Relaxed structures: HfPtNi2Si4

In HfPtNi2Si4, every Hf atom was replaced by Ti, V, Nb or Ta. Each began in the structure of HfPtNi2Si4, and the atoms and the lattice relaxed within its symmetry.

HfPtNi2Si4 (Pm), relaxed in PBEsol (VASP):
{"group": "Pm", "cell": {"a": 5.05, "b": 3.481, "c": 6.705, "beta": 104.34}, "sites": [["Hf", "1a", 0.8838, 0, 0.1286], ["Ni", "1b", 0.0205, 0.5, 0.7901], ["Ni", "1b", 0.5286, 0.5, 0.8345], ["Pt", "1a", 0.4489, 0, 0.3568], ["Si", "1a", 0.2203, 0, 0.6456], ["Si", "1a", 0.727, 0, 0.7074], ["Si", "1b", 0.3414, 0.5, 0.1026], ["Si", "1b", 0.8297, 0.5, 0.4344]]}

TiPtNi2Si4 (Pm), relaxed in PBEsol (VASP):
{"group": "Pm", "cell": {"a": 5.049, "b": 3.511, "c": 6.447, "beta": 103.25}, "sites": [["Ni", "1b", 0.0182, 0.5, 0.7896], ["Ni", "1b", 0.5237, 0.5, 0.8311], ["Pt", "1a", 0.4561, 0, 0.3574], ["Si", "1a", 0.2177, 0, 0.6454], ["Si", "1a", 0.7324, 0, 0.7172], ["Si", "1b", 0.3226, 0.5, 0.1073], ["Si", "1b", 0.8308, 0.5, 0.4205], ["Ti", "1a", 0.8985, 0, 0.1316]]}

TaPtNi2Si4 (Pm), relaxed in PBEsol (VASP):
{"group": "Pm", "cell": {"a": 5.076, "b": 3.474, "c": 6.506, "beta": 103.9}, "sites": [["Ni", "1b", 0.0201, 0.5, 0.7834], ["Ni", "1b", 0.534, 0.5, 0.8469], ["Pt", "1a", 0.4555, 0, 0.3557], ["Si", "1a", 0.2203, 0, 0.6419], ["Si", "1a", 0.7281, 0, 0.7155], ["Si", "1b", 0.3144, 0.5, 0.1052], ["Si", "1b", 0.8286, 0.5, 0.4203], ["Ta", "1a", 0.899, 0, 0.131]]}

TiPtNi2Si4 (Pm), held on the lattice of HfPtNi2Si4, relaxed in PBEsol (VASP):
{"group": "Pm", "cell": {"a": 5.049, "b": 3.481, "c": 6.706, "beta": 104.34}, "sites": [["Ni", "1b", 0.0207, 0.5, 0.7855], ["Ni", "1b", 0.5317, 0.5, 0.843], ["Pt", "1a", 0.4515, 0, 0.3571], ["Si", "1a", 0.2224, 0, 0.6444], ["Si", "1a", 0.728, 0, 0.7136], ["Si", "1b", 0.3255, 0.5, 0.1048], ["Si", "1b", 0.8305, 0.5, 0.4213], ["Ti", "1a", 0.8898, 0, 0.1303]]}
